Relaxed structures: Zr5CuSn3

One point defect at a time was put into Zr5CuSn3: Sn vacancy; Cu interstitial. The perfect cell has 36 atoms. Its lattice was held, and the atoms relaxed.

Zr5CuSn3 (P63/mcm), relaxed in PBE:
{"group": "P6_3/mcm", "cell": {"a": 8.672, "c": 5.889}, "sites": [["Cu", "2b", 0, 0, 0], ["Sn", "6g", 0, 0.386, 0.75], ["Zr", "4d", "1/3", "2/3", 0], ["Zr", "6g", 0, 0.2632, 0.25]]}

A neutral Sn vacancy in Zr5CuSn3 (P63/mcm), 36-atom cell, relaxed in PBE:
{"group": "Amm2", "cell": {"a": 11.777, "b": 15.02, "c": 8.672}, "sites": [["Cu", "4c", 0.1121, 0, 0.9946], ["Cu", "4c", 0.3774, 0, 0.0023], ["Sn", "2b", 0.5, 0, 0.3826], ["Sn", "4c", 0.2498, 0, 0.6097], ["Sn", "4d", 0, 0.1881, 0.8163], ["Sn", "4e", 0.5, 0.1923, 0.8059], ["Sn", "8f", 0.2495, 0.193, 0.1931], ["Zr", "2a", 0, 0, 0.7103], ["Zr", "2b", 0.5, 0, 0.7338], ["Zr", "4c", 0.2457, 0, 0.2604], ["Zr", "4d", 0, 0.1286, 0.1515], ["Zr", "4e", 0.5, 0.1335, 0.1305], ["Zr", "8f", 0.125, 0.1664, 0.5003], ["Zr", "8f", 0.2513, 0.1296, 0.8686], ["Zr", "8f", 0.3749, 0.1673, 0.4992]]}

A neutral Cu interstitial in Zr5CuSn3 (P63/mcm), 36-atom cell, relaxed in PBE:
37
Lattice="8.6721 0 0 -4.336 7.5102 0 0 0 11.7774" pbc="T T T"
Cu 0.044 1.026 0.041
Zr 4.38 2.381 0.04
Zr 0.044 4.973 0.04
Cu 4.38 6.328 0.041
Zr -2.01 7.432 1.427
Sn 1.578 2.728 1.488
Sn 5.914 4.625 1.488
Sn 0.961 7.432 1.572
Zr 7.277 2.073 1.787
Zr 2.941 5.281 1.787
Cu 4.272 7.432 2.649
Zr 4.286 2.446 2.994
Zr -0.05 4.908 2.994
Zr 1.12 1.884 4.41
Zr 5.456 5.47 4.41
Sn -0.992 7.432 4.427
Zr 2.087 7.432 4.467
Sn 7 2.845 4.605
Sn 2.664 4.509 4.605
Zr 4.382 2.36 5.928
Zr 0.046 4.994 5.928
Cu -4.29 7.432 5.894
Sn 1.769 2.854 7.257
Sn -2.567 4.499 7.257
Zr -1.015 1.863 7.446
Zr 3.321 5.491 7.446
Zr -2.017 7.432 7.388
Sn 1.074 7.432 7.431
Zr 4.476 2.446 8.864
Zr 0.14 4.907 8.864
Cu -4.178 7.432 9.241
Zr 1.483 2.076 10.072
Zr -2.853 5.277 10.072
Sn -0.875 7.432 10.282
Sn -1.488 2.726 10.365
Sn 2.848 4.627 10.365
Zr 2.095 7.432 10.429
